Relaxed structures: PbCdSeTe

In PbCdSeTe at 2 GPa, every Cd atom was replaced by Mg, Zn or Hg. Each began in the structure of PbCdSeTe, and the atoms and the lattice relaxed at 2 GPa within its symmetry.

PbCdSeTe (R3m), at 2 GPa, relaxed in PBEsol (GPAW):
{"group": "R3m", "cell": {"a": 4.227, "c": 20.566}, "sites": [["Cd", "3a", 0, 0, 0.256], ["Pb", "3a", 0, 0, 0.7449], ["Se", "3a", 0, 0, 0.9915], ["Te", "3a", 0, 0, 0.5076]]}

PbCdSeTe (R3m), at 2 GPa, relaxed in PBE (SIESTA):
{"group": "R3m", "cell": {"a": 4.307, "c": 20.973}, "sites": [["Cd", "3a", 0, 0, 0.7439], ["Pb", "3a", 0, 0, 0.255], ["Se", "3a", 0, 0, 0.0091], ["Te", "3a", 0, 0, 0.4921]]}

PbMgSeTe (R3m), at 2 GPa, relaxed in PBEsol (GPAW):
{"group": "R3m", "cell": {"a": 4.16, "c": 20.746}, "sites": [["Mg", "3a", 0, 0, 0.7423], ["Pb", "3a", 0, 0, 0.2542], ["Se", "3a", 0, 0, 0.012], ["Te", "3a", 0, 0, 0.4914]]}

PbMgSeTe (R3m), at 2 GPa, relaxed in PBE (SIESTA):
{"group": "R3m", "cell": {"a": 4.24, "c": 21.125}, "sites": [["Mg", "3a", 0, 0, 0.2574], ["Pb", "3a", 0, 0, 0.746], ["Se", "3a", 0, 0, 0.9876], ["Te", "3a", 0, 0, 0.509]]}

PbZnSeTe (R3m), at 2 GPa, relaxed in PBEsol (GPAW):
{"group": "R3m", "cell": {"a": 4.065, "c": 20.42}, "sites": [["Pb", "3a", 0, 0, 0.7451], ["Se", "3a", 0, 0, 0.986], ["Te", "3a", 0, 0, 0.5133], ["Zn", "3a", 0, 0, 0.2556]]}

PbZnSeTe (R3m), at 2 GPa, relaxed in PBE (SIESTA):
{"group": "R3m", "cell": {"a": 4.152, "c": 20.77}, "sites": [["Pb", "3a", 0, 0, 0.7447], ["Se", "3a", 0, 0, 0.9866], ["Te", "3a", 0, 0, 0.5141], ["Zn", "3a", 0, 0, 0.2546]]}

PbHgSeTe (R3m), at 2 GPa, relaxed in PBEsol (GPAW):
{"group": "R3m", "cell": {"a": 4.26, "c": 20.401}, "sites": [["Hg", "3a", 0, 0, 0.2544], ["Pb", "3a", 0, 0, 0.7442], ["Se", "3a", 0, 0, 0.995], ["Te", "3a", 0, 0, 0.5063]]}

PbHgSeTe (R3m), at 2 GPa, relaxed in PBE (SIESTA):
{"group": "R3m", "cell": {"a": 4.323, "c": 20.843}, "sites": [["Hg", "3a", 0, 0, 0.2551], ["Pb", "3a", 0, 0, 0.7443], ["Se", "3a", 0, 0, 0.9928], ["Te", "3a", 0, 0, 0.5078]]}
